Computed properties of Ca3Sn (P63/mmc)

The starting structure is a calculated one from the Alexandria database (agm002141014).

Method
r2SCAN: meta-GGA DFT (our DFT code), gave the structure
PBEsol: plane-wave DFT (our DFT code), relaxed for itself
PET-MAD-S 1.6: machine-learned potential, relaxed for itself
r2SCAN+D3(BJ): meta-GGA DFT (our DFT code), relaxed for itself

Computing times, on virtual CPUs of a shared AMD EPYC server
Method | k-points | One run
r2SCAN (our DFT code) | 7×7×7 | 42 s on 1 CPU
r2SCAN (VASP) | 7×7×7 | not given
PBEsol (our DFT code) | 7×7×7 | 39 s on 1 CPU
r2SCAN+D3(BJ) (our DFT code) | 7×7×7 | 29 s on 1 CPU
r2SCAN-L (VASP) | 7×7×7 | not given
mBEEF (VASP) | 7×7×7 | not given
HSE06 (our DFT code) | 7×7×7 | 30 s on 12 CPUs
PET-MAD-S 1.6 | n/a | under 1 s on 1 CPU
One run is the wall time to compute the 8-atom cell from scratch, at fixed geometry with those k-points, plus any analysis of its bands, orbitals and charges, which differs between methods.

The density of states is a broadened average over interpolated bands, and can be 20% or more from the value at the Fermi level itself.

Structure
{"space_group": "P63/mmc (No. 194)", "abc_angstrom": [7.165, 7.165, 5.607], "angles": [90, 90, 120], "sites": [["Ca", "6h", 0.3448, 0.1724, 0.25], ["Sn", "2c", 0.3333, 0.6667, 0.25]]}

Properties
Property | r2SCAN | PBEsol | PET-MAD-S 1.6 | r2SCAN+D3(BJ)
Formation energy (eV/atom) | −0.526 | −0.502 | −0.526 | −0.561
Volume per atom (Å³) | 31.16 | 30.11 | 31.19 | 30.40
Bulk modulus (GPa) | n/a | 32 | 30 | n/a
Density of states at E_F (states/eV per atom) | 0.31 | 0.33 | n/a | 0.30
Shear modulus (GPa) | n/a | 23 | 21 | n/a
Debye temperature from elasticity (K) | n/a | 277 | 266 | n/a
Highest phonon at Γ (cm⁻¹) | n/a | 220 | 218 | n/a

It has no band gap in r2SCAN. It has none in HSE06 either.

Stability
At 0 K, PBEsol finds it unstable, with imaginary vibration at the zone centre (down to 34i cm⁻¹).